Computed properties of HfHgTe2 (R-3m)

This crystal was derived from HfHgS2 (R-3m) by replacing S by Te.

Method
We optimised the atoms and lattice with plane-wave r2SCAN in VASP, keeping the symmetry. For comparison we relaxed it with PBEsol (Quantum ESPRESSO), the machine-learned potential PET-OMAD-S and SCAN (VASP).

Computing times, on virtual CPUs of a shared Intel Xeon server
Method | k-points | One run
r2SCAN (VASP) | 12×12×12 | not given
PBEsol (Quantum ESPRESSO) | 12×12×12 | 3.4 min on 8 CPUs
SCAN (VASP) | 12×12×12 | not given
HSE06 (VASP) | 12×12×12 | not given
PET-OMAD-S | n/a | under 1 s on 1 CPU
One run is the wall time to compute the 4-atom cell from scratch, at fixed geometry with those k-points, plus any analysis of its bands, orbitals and charges, which differs between methods. HSE06 (VASP) takes its exact exchange from every second k-point along each axis.

A machine-learned potential finds that this structure, once disturbed, distorts and gains at least 10 meV per atom. The Fermi velocity is from interpolated bands, which at times puts it 10 to 20% too low. The density of states is a broadened average over interpolated bands, and can be 20% or more from the value at the Fermi level itself.

Structure
{"space_group": "R-3m (No. 166, hexagonal axes)", "abc_angstrom": [3.97, 3.97, 33.103], "angles": [90, 90, 120], "sites": [["Te", "6c", 0, 0, 0.1139], ["Hf", "3b", 0, 0, 0.5], ["Hg", "3a", 0, 0, 0]]}

Stability
At 0 K, PBEsol in the program VASP finds a vibration that is very soft or unstable.

Properties
Property | r2SCAN | PBEsol | PET-OMAD-S | SCAN
Formation energy (eV/atom) | −0.680 | −0.516 | −0.529 | −0.590
Volume per atom (Å³) | 37.65 | 33.60 | 33.80 | 36.98
Density of states at E_F (states/eV per atom) | 0.13 | 0.22 | n/a | 0.17
Highest phonon at Γ (cm⁻¹) | n/a | n/a | 189 | n/a
Mean Fermi velocity (10⁵ m/s) | n/a | 5.5 | n/a | 4.0

It has no band gap in r2SCAN, and the states at the Fermi level are mainly Hf d and Te p.